Relaxed structures: TiTa3V8

One point defect at a time was put into TiTa3V8: V-on-Ta antisite (next to 3 Ta, 1 Ti and 12 V); Ta vacancy (next to 4 Ta and 12 V); Ta vacancy (next to 1 Ta, 3 Ti and 12 V). The perfect cell has 36 atoms. Its lattice was held, and the atoms relaxed.

TiTa3V8 (P3m1), relaxed in r2SCAN:
{"group": "P3m1", "cell": {"a": 5.056, "c": 8.04}, "sites": [["Ta", "1a", 0, 0, 0.6249], ["Ta", "1c", "2/3", "1/3", 0.1248], ["Ta", "1c", "2/3", "1/3", 0.5], ["Ti", "1a", 0, 0, 0.0001], ["V", "1b", "1/3", "2/3", 0.062], ["V", "1b", "1/3", "2/3", 0.5628], ["V", "3d", 0.163, 0.326, 0.3122], ["V", "3d", 0.5038, 0.0076, 0.813]]}

TiTa3V8 (P3m1), relaxed in PBEsol:
{"group": "P3m1", "cell": {"a": 5.012, "c": 8.006}, "sites": [["Ta", "1a", 0, 0, 0.3747], ["Ta", "1b", "1/3", "2/3", 0.5001], ["Ta", "1b", "1/3", "2/3", 0.8751], ["Ti", "1a", 0, 0, 0.0001], ["V", "1c", "2/3", "1/3", 0.4372], ["V", "1c", "2/3", "1/3", 0.938], ["V", "3d", 0.0074, 0.5037, 0.1869], ["V", "3d", 0.3262, 0.1631, 0.688]]}

TiTa3V8 (P3m1), relaxed in r2SCAN+rVV10:
{"group": "P3m1", "cell": {"a": 5.043, "c": 8.023}, "sites": [["Ta", "1a", 0, 0, 0.375], ["Ta", "1c", "2/3", "1/3", 0.5], ["Ta", "1c", "2/3", "1/3", 0.8752], ["Ti", "1a", 0, 0, 0.9999], ["V", "1b", "1/3", "2/3", 0.4372], ["V", "1b", "1/3", "2/3", 0.938], ["V", "3d", 0.163, 0.326, 0.6878], ["V", "3d", 0.5038, 0.0077, 0.187]]}

A neutral V-on-Ta antisite (next to 3 Ta, 1 Ti and 12 V) in TiTa3V8 (P3m1), 36-atom cell, relaxed in r2SCAN:
{"group": "P31m", "cell": {"a": 8.758, "c": 8.04}, "sites": [["Ta", "2b", "1/3", "2/3", 0.6252], ["Ta", "3c", 0, 0.6672, 0.1249], ["Ta", "3c", 0, 0.6679, 0.5008], ["Ti", "1a", 0, 0, 0.9987], ["Ti", "2b", "1/3", "2/3", 0.9994], ["V", "1a", 0, 0, 0.6227], ["V", "3c", 0, 0.1621, 0.3149], ["V", "3c", 0, 0.3313, 0.5631], ["V", "3c", 0, 0.3327, 0.0617], ["V", "3c", 0, 0.5022, 0.8128], ["V", "6d", 0.1601, 0.8305, 0.8114], ["V", "6d", 0.1701, 0.5034, 0.3129]]}

A neutral V-on-Ta antisite (next to 3 Ta, 1 Ti and 12 V) in TiTa3V8 (P3m1), 36-atom cell, relaxed in PBEsol:
{"group": "P31m", "cell": {"a": 8.681, "c": 8.006}, "sites": [["Ta", "2b", "1/3", "2/3", 0.6256], ["Ta", "3c", 0, 0.3319, 0.5007], ["Ta", "3c", 0, 0.3328, 0.125], ["Ti", "1a", 0, 0, 0.9982], ["Ti", "2b", "1/3", "2/3", 0.9992], ["V", "1a", 0, 0, 0.6233], ["V", "3c", 0, 0.4976, 0.8129], ["V", "3c", 0, 0.6671, 0.0617], ["V", "3c", 0, 0.6687, 0.5631], ["V", "3c", 0, 0.8378, 0.3146], ["V", "6d", 0.1605, 0.3298, 0.8116], ["V", "6d", 0.17, 0.6667, 0.3127]]}

A neutral V-on-Ta antisite (next to 3 Ta, 1 Ti and 12 V) in TiTa3V8 (P3m1), 36-atom cell, relaxed in r2SCAN+rVV10:
{"group": "P31m", "cell": {"a": 8.735, "c": 8.023}, "sites": [["Ta", "2b", "1/3", "2/3", 0.3748], ["Ta", "3c", 0, 0.3321, 0.4993], ["Ta", "3c", 0, 0.3328, 0.8751], ["Ti", "1a", 0, 0, 0.0012], ["Ti", "2b", "1/3", "2/3", 0.0006], ["V", "1a", 0, 0, 0.3772], ["V", "3c", 0, 0.4977, 0.1872], ["V", "3c", 0, 0.6673, 0.9383], ["V", "3c", 0, 0.6687, 0.4369], ["V", "3c", 0, 0.8379, 0.6852], ["V", "6d", 0.1601, 0.3296, 0.1885], ["V", "6d", 0.1701, 0.6667, 0.6872]]}

A neutral Ta vacancy (next to 4 Ta and 12 V) in TiTa3V8 (P3m1), 36-atom cell, relaxed in r2SCAN:
{"group": "P31m", "cell": {"a": 8.758, "c": 8.04}, "sites": [["Ta", "1a", 0, 0, 0.1229], ["Ta", "2b", "1/3", "2/3", 0.1219], ["Ta", "2b", "1/3", "2/3", 0.5003], ["Ta", "3c", 0, 0.3407, 0.6276], ["Ti", "3c", 0, 0.3325, 0.9994], ["V", "3c", 0, 0.4888, 0.312], ["V", "3c", 0, 0.6644, 0.0629], ["V", "3c", 0, 0.666, 0.562], ["V", "3c", 0, 0.8387, 0.8232], ["V", "6d", 0.1697, 0.6689, 0.8095], ["V", "6d", 0.1704, 0.8287, 0.311]]}

A neutral Ta vacancy (next to 4 Ta and 12 V) in TiTa3V8 (P3m1), 36-atom cell, relaxed in PBEsol:
{"group": "P31m", "cell": {"a": 8.681, "c": 8.006}, "sites": [["Ta", "1a", 0, 0, 0.1226], ["Ta", "2b", "1/3", "2/3", 0.123], ["Ta", "2b", "1/3", "2/3", 0.5005], ["Ta", "3c", 0, 0.6598, 0.6276], ["Ti", "3c", 0, 0.6666, 0.9994], ["V", "3c", 0, 0.1612, 0.8195], ["V", "3c", 0, 0.3317, 0.562], ["V", "3c", 0, 0.3343, 0.0628], ["V", "3c", 0, 0.5083, 0.3114], ["V", "6d", 0.1676, 0.8294, 0.3115], ["V", "6d", 0.1695, 0.5017, 0.8107]]}

A neutral Ta vacancy (next to 4 Ta and 12 V) in TiTa3V8 (P3m1), 36-atom cell, relaxed in r2SCAN+rVV10:
{"group": "P31m", "cell": {"a": 8.735, "c": 8.023}, "sites": [["Ta", "1a", 0, 0, 0.8771], ["Ta", "2b", "1/3", "2/3", 0.4997], ["Ta", "2b", "1/3", "2/3", 0.8778], ["Ta", "3c", 0, 0.6595, 0.3725], ["Ti", "3c", 0, 0.6672, 0.0005], ["V", "3c", 0, 0.1611, 0.1781], ["V", "3c", 0, 0.3334, 0.438], ["V", "3c", 0, 0.3353, 0.9371], ["V", "3c", 0, 0.5105, 0.6882], ["V", "6d", 0.1697, 0.5009, 0.1902], ["V", "6d", 0.1702, 0.8296, 0.6887]]}

A neutral Ta vacancy (next to 1 Ta, 3 Ti and 12 V) in TiTa3V8 (P3m1), 36-atom cell, relaxed in r2SCAN:
{"group": "P31m", "cell": {"a": 8.758, "c": 8.04}, "sites": [["Ta", "1a", 0, 0, 0.5017], ["Ta", "2b", "1/3", "2/3", 0.1241], ["Ta", "2b", "1/3", "2/3", 0.5031], ["Ta", "3c", 0, 0.3331, 0.6253], ["Ti", "3c", 0, 0.3438, 0.9974], ["V", "3c", 0, 0.4913, 0.3134], ["V", "3c", 0, 0.6637, 0.0627], ["V", "3c", 0, 0.6657, 0.5624], ["V", "3c", 0, 0.8381, 0.8028], ["V", "6d", 0.1698, 0.3409, 0.3137], ["V", "6d", 0.1702, 0.6703, 0.8159]]}

A neutral Ta vacancy (next to 1 Ta, 3 Ti and 12 V) in TiTa3V8 (P3m1), 36-atom cell, relaxed in PBEsol:
{"group": "P31m", "cell": {"a": 8.681, "c": 8.006}, "sites": [["Ta", "1a", 0, 0, 0.5031], ["Ta", "2b", "1/3", "2/3", 0.1238], ["Ta", "2b", "1/3", "2/3", 0.5019], ["Ta", "3c", 0, 0.6663, 0.6257], ["Ti", "3c", 0, 0.6567, 0.9977], ["V", "3c", 0, 0.1615, 0.8066], ["V", "3c", 0, 0.3337, 0.0626], ["V", "3c", 0, 0.3337, 0.5624], ["V", "3c", 0, 0.5066, 0.3131], ["V", "6d", 0.1667, 0.829, 0.3128], ["V", "6d", 0.1701, 0.5007, 0.815]]}

A neutral Ta vacancy (next to 1 Ta, 3 Ti and 12 V) in TiTa3V8 (P3m1), 36-atom cell, relaxed in r2SCAN+rVV10:
{"group": "P31m", "cell": {"a": 8.735, "c": 8.023}, "sites": [["Ta", "1a", 0, 0, 0.498], ["Ta", "2b", "1/3", "2/3", 0.4972], ["Ta", "2b", "1/3", "2/3", 0.8759], ["Ta", "3c", 0, 0.6667, 0.3746], ["Ti", "3c", 0, 0.6566, 0.0025], ["V", "3c", 0, 0.1617, 0.196], ["V", "3c", 0, 0.3341, 0.4377], ["V", "3c", 0, 0.3355, 0.9372], ["V", "3c", 0, 0.5082, 0.6868], ["V", "6d", 0.1689, 0.829, 0.6866], ["V", "6d", 0.1703, 0.5, 0.1843]]}
